Relaxed structures: VCr5

One point defect at a time was put into VCr5: Cr vacancy (next to 4 Cr and 4 V); Cr vacancy (next to 8 Cr). The perfect cell has 24 atoms. Its lattice was held, and the atoms relaxed.

A neutral Cr vacancy (next to 4 Cr and 4 V) in VCr5 (Cmmm), 24-atom cell, relaxed in r2SCAN:
{"group": "C2/m", "cell": {"a": 6.984, "b": 12.093, "c": 6.984, "beta": 109.46}, "sites": [["Cr", "2d", 0, 0.5, 0.5], ["Cr", "4g", 0, 0.3319, 0], ["Cr", "4h", 0, 0.1686, 0.5], ["Cr", "4i", 0.2498, 0, 0.7493], ["Cr", "8j", 0.124, 0.1664, 0.8769], ["Cr", "8j", 0.1249, 0.3335, 0.3753], ["Cr", "8j", 0.2498, 0.1708, 0.2487], ["V", "4i", 0.1194, 0, 0.3659], ["V", "4i", 0.1338, 0.5, 0.8803]]}

A neutral Cr vacancy (next to 4 Cr and 4 V) in VCr5 (Cmmm), 24-atom cell, relaxed in PBEsol:
{"group": "C2/m", "cell": {"a": 6.945, "b": 12.025, "c": 6.945, "beta": 109.51}, "sites": [["Cr", "2d", 0, 0.5, 0.5], ["Cr", "4g", 0, 0.3322, 0], ["Cr", "4h", 0, 0.168, 0.5], ["Cr", "4i", 0.2496, 0.5, 0.2511], ["Cr", "8j", 0.124, 0.1664, 0.8768], ["Cr", "8j", 0.125, 0.3334, 0.3755], ["Cr", "8j", 0.2498, 0.3293, 0.7513], ["V", "4i", 0.1195, 0, 0.3659], ["V", "4i", 0.1337, 0.5, 0.8803]]}

A neutral Cr vacancy (next to 8 Cr) in VCr5 (Cmmm), 24-atom cell, relaxed in r2SCAN:
23
Lattice="2.0162 -6.0465 2.8508 2.0162 6.0465 2.8508 -4.0324 0 5.7017" pbc="T T T"
V 0 0.005 2.851
Cr 2.018 -4 4.271
Cr -0.026 -2.049 4.283
Cr -2.024 -0.016 4.28
Cr 2.019 -0.001 4.281
Cr -0.002 2.046 4.282
Cr 2.042 3.998 4.269
Cr -0.017 -4.011 5.702
Cr 2.016 -2.027 5.702
V -4.02 -0.012 5.701
V -0.012 -0.012 5.702
Cr -2.016 2.024 5.702
Cr 2.016 2.023 5.702
Cr 0.002 4.024 5.712
Cr -2.009 -3.976 7.106
Cr -0.024 -2.052 7.116
Cr -2.009 -0.016 7.123
Cr 2.014 -0.001 7.122
Cr -0.007 2.07 7.148
Cr -1.993 3.994 7.138
Cr -2.018 -2.022 8.542
V 0 -0.002 8.553
Cr -1.999 2.035 8.552

A neutral Cr vacancy (next to 8 Cr) in VCr5 (Cmmm), 24-atom cell, relaxed in PBEsol:
23
Lattice="2.0041 -6.0127 2.8359 2.0041 6.0127 2.8359 -4.0081 0 5.6719" pbc="T T T"
Cr 2.003 -2.013 2.837
V 0 -0.001 2.836
Cr 2.005 -3.984 4.25
Cr 2.027 3.98 4.246
Cr -0.023 -2.033 4.261
Cr -2.01 -0.016 4.257
Cr 2.006 0.001 4.26
Cr -0.001 2.028 4.258
Cr -0.015 -3.992 5.675
Cr 2.004 -2.017 5.672
V -3.997 -0.008 5.669
V -0.011 -0.008 5.675
Cr -2.004 2.015 5.672
Cr 2.004 2.018 5.672
Cr 0.001 3.999 5.671
Cr -1.998 -3.955 7.069
Cr -0.022 -2.036 7.08
Cr -1.998 -0.016 7.086
Cr 2.003 0.001 7.084
Cr -0.006 2.057 7.11
Cr -1.982 3.977 7.1
V 0 -0.002 8.508
Cr -1.989 2.02 8.505
